Relaxed structures: Ca2Sn

Films of Ca2Sn were cut with (110), (111) or (311) faces. Each has the bulk's composition, and bare surfaces. The in-plane lattice was held at the bulk's, and all atoms relaxed.

The (110) surface of Ca2Sn (Fm-3m), 10.6 Å film, relaxed in r2SCAN:
12
Lattice="5.3344 0 0 0 7.544 0 0 0 20.9237" pbc="T T F"
Sn 2.667 3.772 6.544
Ca 0 2.035 6.554
Ca 0 5.509 6.554
Sn 0 0 9.049
Ca 2.667 1.893 9.146
Ca 2.667 5.651 9.146
Ca 0 1.879 11.778
Ca 0 5.665 11.778
Sn 2.667 3.772 11.875
Sn 0 0 14.38
Ca 2.667 1.737 14.369
Ca 2.667 5.807 14.369

The (110) surface of Ca2Sn (Fm-3m), 10.6 Å film, relaxed in PBEsol:
12
Lattice="5.2825 0 0 0 7.4705 0 0 0 20.9237" pbc="T T F"
Ca 0 2.009 6.591
Sn 2.641 3.735 6.569
Ca 0 5.462 6.591
Sn 0 0 9.064
Ca 2.641 1.877 9.159
Ca 2.641 5.593 9.159
Ca 0 1.858 11.765
Ca 0 5.613 11.765
Sn 2.641 3.735 11.86
Ca 2.641 1.727 14.333
Ca 2.641 5.744 14.333
Sn 0 0 14.355

The (111) surface of Ca2Sn (Fm-3m), 8.6 Å film, relaxed in r2SCAN:
6
Lattice="5.3344 0 0 -2.6672 4.6197 0 0 0 19.4697" pbc="T T F"
Ca 0 0 6.551
Sn 2.667 1.54 7.513
Ca 0 3.08 8.653
Ca 2.667 1.54 10.817
Sn 0 3.08 11.957
Ca 0 0 12.918

The (111) surface of Ca2Sn (Fm-3m), 8.6 Å film, relaxed in PBEsol:
6
Lattice="5.2825 0 0 -2.6412 4.5747 0 0 0 19.4697" pbc="T T F"
Ca 0 0 6.579
Sn 2.641 1.525 7.53
Ca 0 3.05 8.665
Ca 2.641 1.525 10.805
Sn 0 3.05 11.94
Ca 0 0 12.891

The (311) surface of Ca2Sn (Fm-3m), 11.3 Å film, relaxed in r2SCAN:
15
Lattice="5.3344 0 0 -2.6672 8.8461 0 0 0 23.1361" pbc="T T F"
Ca 0 7.757 6.683
Sn 0 4.847 7.043
Ca 0 1.943 7.97
Ca 2.667 4.378 8.459
Sn 2.667 0.774 9.268
Ca 0 6.336 9.916
Ca 2.667 8.731 11.125
Sn 2.667 5.629 11.568
Ca 2.667 2.527 12.011
Ca 0 4.923 13.22
Sn 0 1.638 13.868
Ca 2.667 6.881 14.677
Ca 2.667 0.47 15.166
Sn 0 6.412 16.093
Ca 0 3.501 16.453

The (311) surface of Ca2Sn (Fm-3m), 11.3 Å film, relaxed in PBEsol:
15
Lattice="5.2825 0 0 -2.6412 8.76 0 0 0 23.1361" pbc="T T F"
Ca 0 7.707 6.718
Sn 0 4.792 7.062
Ca 0 1.892 7.976
Ca 2.641 4.307 8.514
Sn 2.641 0.767 9.294
Ca 0 6.276 9.926
Ca 2.641 8.653 11.124
Sn 2.641 5.575 11.568
Ca 2.641 2.496 12.012
Ca 0 4.873 13.21
Sn 0 1.622 13.842
Ca 2.641 6.842 14.622
Ca 2.641 0.497 15.16
Sn 0 6.357 16.074
Ca 0 3.442 16.418
